Crystal record: CrFe2Pt (I-4m2)

CrFe2Pt was modelled from MoFe2Pt (I-4m2) by replacing Mo by Cr.

How was it computed?
Structure relaxed by PBEsol in the program VASP. Relaxed separately: the machine-learned potential SevenNet-l3i5.

Computing times, on virtual CPUs of a shared AMD EPYC server
Method | k-points | One run
PBEsol (VASP) | 13×13×13 | not given
r2SCAN (our DFT code) | 13×13×13 | 2.2 min on 1 CPU
SevenNet-l3i5 | n/a | under 1 s on 1 CPU
PBEsol+DMFT (w2dynamics) | 18×18×18 | not given
One run is the wall time to compute the 4-atom cell from scratch, at fixed geometry with those k-points, plus any analysis of its bands, orbitals and charges, which differs between methods. DMFT's k-points and times are for primitive cells, which can have fewer atoms, and one run covers its bands and all the iterations of its loop.

Bulk CrFe2Pt was computed with parallel spins. At its relaxed geometry under PBEsol, the lower of two antiparallel starts ends about 50 meV per magnetic atom higher, and no other order was tried.

Where are the atoms?
The crystal is tetragonal (I-4m2). Its primitive cell in POSCAR format:
CrFe2Pt
1.0
-1.8218 1.8218 3.6811
1.8218 -1.8218 3.6811
1.8218 1.8218 -3.6811
Fe Cr Pt
2 1 1
Direct
0.5 0.5 0
0.25 0.75 0.5
0 0 0
0.75 0.25 0.5

What is known of its stability?
At 0 K, PBEsol in our DFT code finds no imaginary vibration at the zone centre, though SevenNet-l3i5 finds it unstable, with imaginary vibration at the zone centre (down to 31i cm⁻¹).

What does the calculation predict?
Property | Method and value
Formation energy (eV/atom) | SevenNet-l3i5 gives −0.031
Volume per atom (Å³) | SevenNet-l3i5 gives 12.65

The hybrid HSE06 in our DFT code has no result, as its electronic state failed the program's own checks. The hybrid HSEsol in our DFT code has no result, as its electronic state failed the program's own checks. Dynamical mean-field theory (PBEsol+DMFT in w2dynamics; U = 4.5 eV and J = 0.7 eV on Cr d; U = 6.6 eV and J = 0.82 eV on Fe d) describes the paramagnet at 600 K. Such results depend on U and J. The paramagnet is a metal whose quasiparticles are damped, so its mass enhancement is rough. It has a mass enhancement of 2.7 and unscreened d moments of up to 1.5 μB.